Relaxed structures: Ga3AlN3P

Shear strain was applied to Ga3AlN3P between [0001] and [1-100]. The strain is the decrease of the right angle between them, in hundredths of a radian. Indices refer to the conventional cell of the ordered crystal (P3m1). Only the atoms relaxed in the strained cells.

Ga3AlN3P (P3m1), +2.25% shear strain between [0001] and [1-100], relaxed in PBEsol (VASP):
{"group": "Cm", "cell": {"a": 5.747, "b": 3.318, "c": 11.076, "beta": 91.29}, "sites": [["Al", "2a", 0.3367, 0, 0.7142], ["Ga", "2a", 0.1607, 0.5, 0.0293], ["Ga", "2a", 0.1673, 0.5, 0.4892], ["Ga", "2a", 0.331, 0, 0.2595], ["N", "2a", 0.1659, 0.5, 0.3132], ["N", "2a", 0.3292, 0, 0.083], ["N", "2a", 0.3355, 0, 0.5438], ["P", "2a", 0.1737, 0.5, 0.8178]]}

Ga3AlN3P (P3m1), +4.5% shear strain between [0001] and [1-100], relaxed in PBEsol (VASP):
{"group": "Cm", "cell": {"a": 5.748, "b": 3.318, "c": 11.079, "beta": 92.58}, "sites": [["Al", "2a", 0.3409, 0, 0.7143], ["Ga", "2a", 0.1542, 0.5, 0.029], ["Ga", "2a", 0.1678, 0.5, 0.4893], ["Ga", "2a", 0.3284, 0, 0.2594], ["N", "2a", 0.1649, 0.5, 0.3132], ["N", "2a", 0.3245, 0, 0.0828], ["N", "2a", 0.3376, 0, 0.5439], ["P", "2a", 0.1817, 0.5, 0.8182]]}

Ga3AlN3P (P3m1), +6.75% shear strain between [0001] and [1-100], relaxed in PBEsol (VASP):
{"group": "Cm", "cell": {"a": 5.75, "b": 3.318, "c": 11.082, "beta": 93.87}, "sites": [["Al", "2a", 0.3456, 0, 0.7145], ["Ga", "2a", 0.1473, 0.5, 0.0285], ["Ga", "2a", 0.1685, 0.5, 0.4893], ["Ga", "2a", 0.3256, 0, 0.2592], ["N", "2a", 0.1638, 0.5, 0.3131], ["N", "2a", 0.3191, 0, 0.0825], ["N", "2a", 0.3398, 0, 0.544], ["P", "2a", 0.1902, 0.5, 0.8188]]}
